Zr6RuRh (I4/mmm)

The starting structure is a calculated one from the Alexandria database (agm005821412).

We optimised the atoms and lattice with plane-wave r2SCAN in our DFT code, keeping the symmetry. For comparison we relaxed it with the hybrid HSE06 (our DFT code) and PBEsol (our DFT code).

Computing times, on virtual CPUs of a shared AMD EPYC server
Method | k-points | One run
r2SCAN (our DFT code) | 8×8×8 | 61 s on 1 CPU
r2SCAN (VASP) | 8×8×8 | not given
PBEsol (our DFT code) | 8×8×8 | 34 s on 1 CPU
OFR2 (VASP) | 8×8×8 | not given
r2SCAN+rVV10 (our DFT code) | 8×8×8 | 43 s on 1 CPU
HSE06 (our DFT code) | 7×7×7 | 46 s on 8 CPUs
One run is the wall time to compute the 8-atom cell from scratch, at fixed geometry with those k-points, plus any analysis of its bands, orbitals and charges, which differs between methods.

HSE06 tends to make a metal's bands too wide and its moments too large, so a GGA is often nearer to measurement. The density of states is a broadened average over interpolated bands, and can be 20% or more from the value at the Fermi level itself.

The crystal is tetragonal (I4/mmm). Its primitive cell in JSON:
{"lattice_angstrom": [[0.0, -4.6602, 0.0], [-4.6602, 0.0, 0.0], [2.3301, 2.3301, -7.4268]], "species": ["Zr", "Zr", "Zr", "Zr", "Zr", "Zr", "Ru", "Rh"], "fractional": [[0.7509, 0.7509, 0.5017], [0.2491, 0.2491, 0.4983], [0.8913, 0.3913, 0.7825], [0.1087, 0.6087, 0.2175], [0.3913, 0.8913, 0.7825], [0.6087, 0.1087, 0.2175], [0.0, 0.0, 0.0], [0.5, 0.5, 0.0]]}

Formation energy (eV/atom): r2SCAN gives −0.374, HSE06 gives −0.422, PBEsol gives −0.355
Volume per atom (Å³): r2SCAN gives 20.16, HSE06 gives 20.06, PBEsol gives 19.45
Bulk modulus (GPa): PBEsol gives 128
Density of states at E_F (states/eV per atom): r2SCAN gives 0.93, HSE06 gives 0.64, PBEsol gives 0.95
Shear modulus (GPa): PBEsol gives 50
Debye temperature from elasticity (K): PBEsol gives 309

It has no band gap in r2SCAN, and the states at the Fermi level are mainly Zr d. It has none in HSE06 either.

At 0 K, PBEsol finds no imaginary vibration at the zone centre.